Relaxed structures: MgCdC2O6

In MgCdC2O6, one C atom in 8 was replaced by B or Al. All runs used one cell of 40 atoms, in which the atoms and the lattice relaxed.

B substituting for C in MgCdC2O6 (R-3), 1 in 8, spin-polarized, relaxed in PBE (VASP):
{"group": "R3", "cell": {"a": 9.695, "c": 15.909}, "sites": [["B", "3a", 0, 0, 0.2464], ["C", "3a", 0, 0, 0.7541], ["C", "9b", 0.0002, 0.4989, 0.7558], ["C", "9b", 0.1643, 0.3341, 0.5775], ["Cd", "3a", 0, 0, 0.0012], ["Cd", "9b", 0.0025, 0.5037, 0.9994], ["Mg", "3a", 0, 0, 0.5001], ["Mg", "9b", 0.1639, 0.8299, 0.8334], ["O", "9b", 0.014, 0.1404, 0.7537], ["O", "9b", 0.0148, 0.6396, 0.7545], ["O", "9b", 0.0249, 0.2071, 0.0882], ["O", "9b", 0.0373, 0.3471, 0.5784], ["O", "9b", 0.0434, 0.8494, 0.5782], ["O", "9b", 0.1489, 0.1328, 0.2469], ["O", "9b", 0.1573, 0.6963, 0.5769], ["O", "9b", 0.18, 0.4736, 0.09]]}

Al substituting for C in MgCdC2O6 (R-3), 1 in 8, spin-polarized, relaxed in PBE (VASP):
{"group": "R3", "cell": {"a": 9.78, "c": 15.904}, "sites": [["Al", "3a", 0, 0, 0.2093], ["C", "3a", 0, 0, 0.7512], ["C", "9b", 0.0068, 0.5077, 0.7603], ["C", "9b", 0.1592, 0.3342, 0.5781], ["Cd", "3a", 0, 0, 0.9971], ["Cd", "9b", 0.0092, 0.5099, 0.9973], ["Mg", "3a", 0, 0, 0.4999], ["Mg", "9b", 0.0158, 0.5129, 0.5008], ["O", "9b", 0.0099, 0.1377, 0.7514], ["O", "9b", 0.0174, 0.6443, 0.7536], ["O", "9b", 0.0292, 0.195, 0.1002], ["O", "9b", 0.0339, 0.3476, 0.5821], ["O", "9b", 0.0493, 0.8524, 0.5763], ["O", "9b", 0.1672, 0.7041, 0.5761], ["O", "9b", 0.175, 0.4621, 0.0932], ["O", "9b", 0.1774, 0.1533, 0.2448]]}
